Trigonal NaLaO2 from first principles

This crystal was built from CsLaO2 (R3m) by replacing Cs by Na.

How was it computed?
VASP relaxed the cell in r2SCAN, with PBE PAW potentials (O, Na_pv, La), a 520 eV cutoff, Gaussian smearing of 0.02 eV. That geometry also served for the hybrid HSE06 (VASP). A copy was also relaxed with PBEsol (VASP).

Computing times, on virtual CPUs of a shared Intel Xeon server
Method | k-points | One run
r2SCAN (VASP) | 9×9×9 | not given
PBEsol (VASP) | 9×9×9 | not given
TASK (GPAW) | 9×9×9 | 12 min on 2 CPUs
HSE06 (VASP) | 5×5×5 | not given
DSH (VASP) | 5×5×5 | not given
HSE06+BSE (VASP) | 7×7×7 | not given
One run is the wall time to compute the 4-atom cell from scratch, at fixed geometry with those k-points, plus any analysis of its bands, orbitals and charges, which differs between methods. One run of DSH (VASP) leaves out the run for its permittivity. The time of a method with +BSE in its name includes its semilocal bands and screening, but not the run whose gap it borrows.

A machine-learned potential finds that this structure, once disturbed, distorts and gains at least 74 meV per atom.

Where are the atoms?
data_NaLaO2
_symmetry_space_group_name_H-M 'R3m'
_symmetry_Int_Tables_number 160
_cell_length_a 3.625
_cell_length_b 3.625
_cell_length_c 17.838
_cell_angle_alpha 90
_cell_angle_beta 90
_cell_angle_gamma 120
loop_
_atom_site_label
_atom_site_fract_x
_atom_site_fract_y
_atom_site_fract_z
O1 0 0 0.4228
O2 0 0 0.2293
Na1 0 0 0.0052
La1 0 0 0.8288

What does the calculation predict?
Property | r2SCAN | HSE06 | PBEsol
Band gap (eV) | 4.15 | 4.95 | 3.46
Formation energy (eV/atom) | −2.811 | n/a | −2.617
Volume per atom (Å³) | 16.92 | n/a | 16.76
Harmonic-mean electron mass (m_e) | 0.498 | n/a | 0.474
Harmonic-mean hole mass (m_e) | 1.40 | n/a | 1.42
Mean electronic permittivity | n/a | n/a | 3.78

In r2SCAN the gap is indirect; the valence edge is mainly O p; the conduction edge is mainly Na s and O s. The hybrid DSH in the program VASP disagrees on the band gap, giving 6.26 eV.

What is known of its stability?
At 0 K, PBEsol finds it unstable against strain.